Relaxed structures: SiGa

In SiGa, every Ga atom was replaced by Ge or Pd. Each began in the structure of SiGa, and the atoms and the lattice relaxed within its symmetry.

SiGa (F-43m), unstable to distortion according to a learned potential, relaxed in RPBE (GPAW):
{"group": "F-43m", "cell": {"a": 5.752}, "sites": [["Ga", "4a", 0, 0, 0], ["Si", "4d", 0.25, 0.25, 0.75]]}

SiGa (F-43m), unstable to distortion according to a learned potential, relaxed in r2SCAN (VASP):
{"group": "F-43m", "cell": {"a": 5.598}, "sites": [["Ga", "4a", 0, 0, 0], ["Si", "4d", 0.25, 0.25, 0.75]]}

SiGa (F-43m), unstable to distortion according to a learned potential, relaxed in PBE (CP2K):
{"group": "F-43m", "cell": {"a": 5.667}, "sites": [["Ga", "4a", 0, 0, 0], ["Si", "4d", 0.25, 0.25, 0.75]]}

SiGe (F-43m), relaxed in RPBE (GPAW):
{"group": "F-43m", "cell": {"a": 5.653}, "sites": [["Ge", "4a", 0, 0, 0], ["Si", "4d", 0.25, 0.25, 0.75]]}

SiPd (F-43m), unstable to distortion according to a learned potential, relaxed in RPBE (GPAW):
{"group": "F-43m", "cell": {"a": 5.503}, "sites": [["Pd", "4a", 0, 0, 0], ["Si", "4d", 0.25, 0.25, 0.75]]}

SiPd (F-43m), unstable to distortion according to a learned potential, relaxed in PBE (CP2K):
{"group": "F-43m", "cell": {"a": 5.462}, "sites": [["Pd", "4a", 0, 0, 0], ["Si", "4d", 0.25, 0.25, 0.75]]}
